Relaxed structures: TiNbAl6

One point defect at a time was put into TiNbAl6: Al vacancy (next to 8 Al, 2 Nb and 2 Ti); Al vacancy (next to 8 Al, 1 Nb and 3 Ti). The perfect cell has 24 atoms. Its lattice was held, and the atoms relaxed.

A neutral Al vacancy (next to 8 Al, 2 Nb and 2 Ti) in TiNbAl6 (C2/m), 24-atom cell, relaxed in r2SCAN (VASP):
23
Lattice="4.6988 -5.7324 0.0019 -4.6988 -5.7324 -0.0019 3.1224 0 -6.9826" pbc="T T T"
Ti -1.574 -5.732 -6.964
Al 0.404 -7.627 -6.09
Al 5.057 -5.732 -6.112
Al 0.404 -3.838 -6.09
Al 2.337 -9.523 -5.251
Al 2.337 -1.942 -5.251
Al 4.273 -7.634 -4.375
Al -0.347 -5.732 -4.36
Al 4.273 -3.831 -4.375
Nb 1.541 -7.667 -3.453
Nb 6.252 -5.732 -3.508
Nb 1.541 -3.798 -3.453
Al 3.481 -5.732 -2.667
Al -1.173 -7.64 -2.624
Al -1.173 -3.825 -2.624
Al 0.784 -9.579 -1.733
Al 0.788 -5.732 -1.733
Al 0.784 -1.886 -1.733
Al 2.751 -7.643 -0.874
Al -1.937 -5.732 -0.859
Al 2.751 -3.822 -0.874
Ti 0.008 -7.644 -0.02
Ti 0.008 -3.821 -0.02
